Relaxed structures: CuAlGe

Films of CuAlGe with (110) faces were cut to different thicknesses. Each has the bulk's composition, and bare surfaces. Indices refer to the conventional cell of the ordered crystal (F-43m). The in-plane lattice was held at the bulk's, and all atoms relaxed.

CuAlGe (F-43m), relaxed in r2SCAN+D3(BJ)-ATM+SOC:
{"group": "F-43m", "cell": {"a": 5.723}, "sites": [["Al", "4c", 0.25, 0.25, 0.25], ["Cu", "4a", 0, 0, 0], ["Ge", "4d", 0.25, 0.25, 0.75]]}

The (110) surface of CuAlGe (F-43m), 4.1 Å film, relaxed in r2SCAN:
6
Lattice="5.7473 0 0 0 4.064 0 0 0 15.0298" pbc="T T F"
Cu 2.865 2.032 6.434
Ge 1.396 0 6.518
Al 4.359 0 6.596
Al 1.486 2.032 8.433
Ge 4.27 2.032 8.512
Cu 5.739 0 8.595

The (110) surface of CuAlGe (F-43m), 4.1 Å film, relaxed in PBEsol:
6
Lattice="5.7411 0 0 0 4.0596 0 0 0 15.0298" pbc="T T F"
Cu 2.86 2.03 6.444
Ge 1.405 0 6.514
Al 4.347 0 6.578
Al 1.477 2.03 8.451
Ge 4.275 2.03 8.516
Cu 5.73 0 8.586

The (110) surface of CuAlGe (F-43m), 4.1 Å film, relaxed in r2SCAN+D3(BJ)-ATM+SOC:
6
Lattice="5.7232 0 0 0 4.0469 0 0 0 15.0298" pbc="T T F"
Cu 2.851 2.023 6.43
Ge 1.386 0 6.516
Al 4.348 0 6.59
Al 1.486 2.023 8.44
Ge 4.248 2.023 8.513
Cu 5.713 0 8.6

The (110) surface of CuAlGe (F-43m), 6.1 Å film, relaxed in r2SCAN:
9
Lattice="5.7473 0 0 0 4.064 0 0 0 17.0596" pbc="T T F"
Ge 1.395 0 6.392
Al 4.358 0 6.457
Cu 2.85 2.032 6.532
Cu 0.033 0 8.53
Al 1.434 2.032 8.53
Ge 4.319 2.032 8.53
Cu 2.85 2.032 10.527
Al 4.358 0 10.603
Ge 1.395 0 10.667

The (110) surface of CuAlGe (F-43m), 6.1 Å film, relaxed in PBEsol:
9
Lattice="5.7411 0 0 0 4.0596 0 0 0 17.0596" pbc="T T F"
Ge 1.405 0 6.408
Al 4.341 0 6.463
Cu 2.847 2.03 6.531
Cu 0.03 0 8.53
Al 1.436 2.03 8.53
Ge 4.312 2.03 8.53
Cu 2.847 2.03 10.529
Al 4.341 0 10.597
Ge 1.405 0 10.652

The (110) surface of CuAlGe (F-43m), 6.1 Å film, relaxed in r2SCAN+D3(BJ)-ATM+SOC:
9
Lattice="5.7232 0 0 0 4.0469 0 0 0 17.0596" pbc="T T F"
Ge 1.384 0 6.393
Al 4.346 0 6.453
Cu 2.837 2.023 6.531
Cu 0.031 0 8.53
Al 1.43 2.023 8.53
Ge 4.298 2.023 8.53
Cu 2.837 2.023 10.528
Al 4.346 0 10.606
Ge 1.384 0 10.667

The (110) surface of CuAlGe (F-43m), 8.1 Å film, relaxed in r2SCAN:
12
Lattice="5.7473 0 0 0 4.064 0 0 0 19.0894" pbc="T T F"
Ge 1.363 0 6.465
Al 4.405 0 6.514
Cu 2.855 2.032 6.492
Al 1.404 2.032 8.417
Ge 4.336 2.032 8.467
Cu 0.005 0 8.659
Cu 2.879 2.032 10.43
Ge 1.462 0 10.622
Al 4.278 0 10.672
Cu 5.728 0 12.598
Al 1.532 2.032 12.575
Ge 4.237 2.032 12.624

The (110) surface of CuAlGe (F-43m), 8.1 Å film, relaxed in PBEsol:
12
Lattice="5.7411 0 0 0 4.0596 0 0 0 19.0894" pbc="T T F"
Ge 1.373 0 6.468
Al 4.389 0 6.49
Cu 2.852 2.03 6.498
Al 1.409 2.03 8.437
Ge 4.329 2.03 8.48
Cu 0.001 0 8.643
Cu 2.872 2.03 10.446
Ge 1.458 0 10.61
Al 4.279 0 10.652
Cu 5.723 0 12.592
Al 1.518 2.03 12.6
Ge 4.243 2.03 12.622

The (110) surface of CuAlGe (F-43m), 8.1 Å film, relaxed in r2SCAN+D3(BJ)-ATM+SOC:
12
Lattice="5.7232 0 0 0 4.0469 0 0 0 19.0894" pbc="T T F"
Ge 1.356 0 6.469
Al 4.389 0 6.517
Cu 2.843 2.023 6.495
Al 1.401 2.023 8.423
Ge 4.315 2.023 8.471
Cu 0.005 0 8.66
Cu 2.866 2.023 10.429
Ge 1.454 0 10.618
Al 4.263 0 10.667
Cu 5.704 0 12.594
Al 1.527 2.023 12.572
Ge 4.217 2.023 12.62

The (110) surface of CuAlGe (F-43m), 10.1 Å film, relaxed in r2SCAN:
15
Lattice="5.7473 0 0 0 4.064 0 0 0 21.1192" pbc="T T F"
Ge 1.363 0 6.388
Al 4.393 0 6.454
Cu 2.851 2.032 6.513
Al 1.423 2.032 8.452
Ge 4.323 2.032 8.509
Cu 0.021 0 8.575
Ge 1.448 0 10.56
Al 4.306 0 10.56
Cu 2.855 2.032 10.56
Cu 0.021 0 12.544
Ge 4.323 2.032 12.611
Al 1.423 2.032 12.667
Cu 2.851 2.032 14.607
Ge 1.363 0 14.731
Al 4.393 0 14.665

The (110) surface of CuAlGe (F-43m), 10.1 Å film, relaxed in PBEsol:
15
Lattice="5.7411 0 0 0 4.0596 0 0 0 21.1192" pbc="T T F"
Ge 1.379 0 6.404
Al 4.369 0 6.457
Cu 2.85 2.03 6.517
Al 1.426 2.03 8.465
Ge 4.316 2.03 8.519
Cu 0.018 0 8.574
Ge 1.448 0 10.56
Al 4.298 0 10.56
Cu 2.851 2.03 10.56
Cu 0.018 0 12.545
Ge 4.316 2.03 12.6
Al 1.426 2.03 12.654
Cu 2.85 2.03 14.602
Ge 1.379 0 14.715
Al 4.369 0 14.663

The (110) surface of CuAlGe (F-43m), 10.1 Å film, relaxed in r2SCAN+D3(BJ)-ATM+SOC:
15
Lattice="5.7232 0 0 0 4.0469 0 0 0 21.1192" pbc="T T F"
Ge 1.356 0 6.397
Al 4.379 0 6.458
Cu 2.84 2.023 6.52
Al 1.419 2.023 8.46
Ge 4.303 2.023 8.515
Cu 0.019 0 8.581
Ge 1.44 0 10.56
Al 4.287 0 10.56
Cu 2.842 2.023 10.56
Cu 0.019 0 12.539
Ge 4.303 2.023 12.604
Al 1.419 2.023 12.659
Cu 2.84 2.023 14.599
Ge 1.356 0 14.723
Al 4.379 0 14.661
